Relaxed structures from a DFT study of C on As's site in As2Te3 (C2/m)

They can include metastable forms and reference structures, such as a clean host or a free molecule. Learned potentials proposed many of the starting structures, and made any amorphous part.

A periodic cell (As19CTe30, charge -1), relaxed in HSE06:
50
Lattice="-0.8559 0 9.9521 7.3066 -10.0542 0.0239 7.3066 10.0542 0.0239" pbc="T T T"
Te 5.406 -6.058 0.397
Te 5.405 -2.026 0.384
Te 12.627 0.003 0.354
Te 5.4 2.034 0.382
Te 5.401 6.067 0.396
As 2.866 -2.039 1.372
As 10.113 0.002 1.401
As 2.862 2.041 1.371
As 10.205 -4.032 1.455
As 10.209 4.036 1.455
Te 7.446 0.003 2.732
Te 7.588 -8.319 2.82
Te 7.496 -4.131 2.79
Te 7.496 4.136 2.786
Te 7.589 8.325 2.814
Te 3.638 -4.003 3.377
Te 10.884 -2.002 3.39
C 1.25 0.002 3.434
Te 3.332 0.002 3.407
Te 10.884 2.008 3.392
Te 3.639 4.007 3.376
As 8.437 -2.027 4.193
As 8.436 2.032 4.191
As 8.516 -6.101 4.282
As 8.512 6.104 4.278
As 5.284 -6.028 5.809
As 5.306 -1.978 5.821
As 5.3 1.986 5.817
As 5.274 6.032 5.805
As 12.599 0.002 5.855
Te 10.118 -4.035 6.612
Te 2.847 -2.006 6.633
Te 10.131 0.003 6.624
Te 2.841 2.01 6.632
Te 10.128 4.045 6.612
Te 6.299 -4.009 7.231
Te 6.29 4.018 7.229
Te 6.266 -8.043 7.294
Te 6.348 0.007 7.274
Te 6.263 8.046 7.291
As 3.566 -3.988 8.537
As 3.558 3.99 8.536
As 10.869 -2.017 8.623
As 10.871 2.022 8.624
As 3.672 0.001 8.687
Te 8.381 -6.022 9.621
Te 8.354 -2.039 9.645
Te 1.134 0.001 9.595
Te 8.357 2.047 9.644
Te 8.388 6.025 9.62

A periodic cell (As19CTe30, charge +1), relaxed in DD-RSH-CAM:
50
Lattice="-0.8559 0 9.9521 7.3066 -10.0542 0.0239 7.3066 10.0542 0.0239" pbc="T T T"
Te 12.655 -0.02 0.345
Te 5.389 -6.087 0.388
Te 5.313 -2.05 0.372
Te 5.342 2 0.369
Te 5.418 6.05 0.382
As 2.838 2.04 1.334
As 2.807 -2.079 1.357
As 10.117 -0.035 1.421
As 10.2 -4.044 1.455
As 10.17 3.982 1.459
Te 7.479 -0.038 2.713
Te 7.549 -4.139 2.804
Te 7.533 4.075 2.843
Te 7.514 -8.289 2.991
Te 7.518 8.276 3.034
Te 3.714 -3.991 3.286
C 1.258 -0.006 3.302
Te 3.726 3.95 3.304
Te 10.928 -2.052 3.423
Te 3.299 -0.011 3.442
Te 10.917 2.01 3.421
As 8.46 -2.044 4.226
As 8.454 1.966 4.236
As 8.662 -6.079 4.338
As 8.677 5.99 4.375
As 5.24 -6.051 5.771
As 12.489 -0.012 5.774
As 5.282 6.028 5.771
As 5.378 -2.01 5.884
As 5.388 1.962 5.883
Te 10.101 -4.067 6.596
Te 2.861 -2.033 6.584
Te 10.046 -0.021 6.644
Te 2.873 2.001 6.583
Te 10.05 4.036 6.587
Te 6.214 -8.064 7.244
Te 6.234 8.049 7.246
Te 6.287 -4.084 7.323
Te 6.311 4.038 7.315
Te 6.313 -0.027 7.463
As 3.552 -4.066 8.52
As 3.587 4.036 8.512
As 10.89 -2.013 8.62
As 3.569 -0.023 8.601
As 10.879 1.956 8.64
Te 1.029 -0.006 9.54
Te 8.384 -6.021 9.601
Te 8.351 5.989 9.609
Te 8.355 -2.049 9.663
Te 8.339 1.987 9.669

A periodic cell (As19CTe30, net moment 1 μB), relaxed in DD-RSH-CAM:
50
Lattice="-0.8559 0 9.9521 7.3066 -10.0542 0.0239 7.3066 10.0542 0.0239" pbc="T T T"
Te 5.407 -6.055 0.403
Te 5.381 -2.014 0.389
Te 12.64 0.004 0.366
Te 5.381 2.023 0.384
Te 5.407 6.062 0.398
As 2.858 -2.009 1.374
As 10.112 0.003 1.429
As 2.858 2.013 1.372
As 10.187 -4.048 1.465
As 10.187 4.052 1.467
Te 7.461 0.003 2.742
Te 7.504 -8.272 2.794
Te 7.503 -4.128 2.786
Te 7.5 4.133 2.782
Te 7.503 8.281 2.786
Te 3.654 -3.97 3.357
Te 10.913 -2.024 3.417
C 1.179 0.003 3.394
Te 10.911 2.03 3.419
Te 3.66 3.975 3.354
Te 3.263 0.002 3.453
As 8.451 -2.034 4.222
As 8.448 2.037 4.222
As 8.535 -6.142 4.272
As 8.526 6.146 4.266
As 5.298 -6.031 5.798
As 12.535 0.005 5.808
As 5.29 6.039 5.793
As 5.388 -1.995 5.87
As 5.381 2 5.865
Te 10.115 -4.042 6.605
Te 2.881 -2.01 6.595
Te 10.08 0.006 6.64
Te 2.875 2.013 6.594
Te 10.122 4.053 6.608
Te 6.255 -8.053 7.28
Te 6.33 -4.041 7.321
Te 6.323 4.047 7.313
Te 6.253 8.057 7.275
Te 6.361 0.003 7.401
As 3.576 -4.017 8.534
As 3.571 4.022 8.528
As 10.876 -2.006 8.628
As 3.64 0.001 8.618
As 10.874 2.016 8.628
Te 8.372 -6.028 9.61
Te 1.093 0.001 9.557
Te 8.375 6.031 9.609
Te 8.344 -2.027 9.662
Te 8.344 2.035 9.662

A periodic cell (As19CTe30, charge -1), relaxed in DD-RSH-CAM:
50
Lattice="-0.8559 0 9.9521 7.3066 -10.0542 0.0239 7.3066 10.0542 0.0239" pbc="T T T"
Te 5.422 -6.057 0.407
Te 5.408 -2.03 0.395
Te 12.639 0.003 0.358
Te 5.403 2.038 0.393
Te 5.418 6.066 0.406
As 2.85 -2.037 1.374
As 10.1 0.003 1.404
As 2.845 2.039 1.373
As 10.193 -4.034 1.46
As 10.197 4.037 1.46
Te 7.441 0.003 2.724
Te 7.575 -8.322 2.818
Te 7.495 -4.138 2.786
Te 7.495 4.144 2.781
Te 7.576 8.328 2.811
Te 3.651 -3.999 3.382
Te 10.891 -2.001 3.397
Te 3.332 0.002 3.413
Te 10.891 2.007 3.399
Te 3.653 4.003 3.381
C 1.24 0.002 3.466
As 8.432 -2.027 4.203
As 8.43 2.032 4.201
As 8.521 -6.11 4.299
As 8.517 6.113 4.295
As 5.288 -6.026 5.792
As 5.313 -1.978 5.813
As 12.605 0.001 5.842
As 5.306 1.987 5.809
As 5.276 6.03 5.786
Te 10.107 -4.037 6.601
Te 2.84 -2 6.624
Te 10.126 0.004 6.617
Te 2.833 2.004 6.624
Te 10.118 4.047 6.601
Te 6.305 -4.012 7.238
Te 6.295 4.02 7.235
Te 6.274 -8.041 7.293
Te 6.355 0.007 7.288
Te 6.271 8.042 7.289
As 3.581 -3.993 8.538
As 3.573 3.996 8.537
As 10.881 -2.015 8.617
As 10.884 2.02 8.618
As 3.682 0.001 8.677
Te 8.368 -6.024 9.614
Te 8.341 -2.045 9.634
Te 1.123 0.001 9.579
Te 8.344 2.053 9.634
Te 8.375 6.026 9.613
